Orthorhombic Ga2Al3AsSb4 from first principles

The starting structure is that of AlSb (F-43m), with 2/5 of the Al replaced by Ga and 1/5 of the Sb replaced by As in one ordered arrangement.

Structure relaxed by PBE in the program VASP. Relaxed separately: the machine-learned potential PET-OMAD-S.

Computing times, on virtual CPUs of a shared server
Method | k-points | One run
PBE (VASP) | 6×6×6 | 4.7 min on 1 CPU
PET-OMAD-S | n/a | under 1 s on 1 CPU
One run is the wall time to compute the 10-atom cell from scratch, at fixed geometry with those k-points, plus any analysis of its bands, orbitals and charges, which differs between methods.

The hardness isn't simulated, but is estimated as 0.151 times the shear modulus, by Teter's empirical rule. In tests on known covalent crystals, that was typically within 20% of the measured hardness, and at times 50% off. It leaves out the hardening of real samples by alloying, dopants and other defects.

Orthorhombic, Imm2 (No. 44), with a = 4.338 Å, b = 4.345 Å, c = 30.568 Å
Al 2a (0, 0, 0.9942), 2a (0, 0, 0.8028), 2a (0, 0, 0.5972)
Ga 2a (0, 0, 0.4055), 2a (0, 0, 0.2000)
As 2b (0, 1/2, 0.4505)
Sb 2b (1/2, 0, 0.3542), 2b (0, 1/2, 0.2513), 2b (1/2, 0, 0.1487), 2b (0, 1/2, 0.0456)

Property | PBE | PET-OMAD-S
Band gap (eV) | 0.43 | n/a
Formation energy (eV/atom) | −0.193 | −0.153
Volume per atom (Å³) | 28.81 | 27.63
Bulk modulus (GPa) | 50 | 53
Vickers hardness estimate (GPa) | 4.6 | 4.3
Harmonic-mean hole mass (m_e) | 0.09 | n/a
Shear modulus (GPa) | 30 | 29
Debye temperature from elasticity (K) | 280 | 271
Highest TO phonon at Γ (cm⁻¹) | 333 | 337

In PBE the gap is nearly direct; the valence edge is mainly Sb p.

At 0 K, PBE finds no imaginary vibration at the zone centre.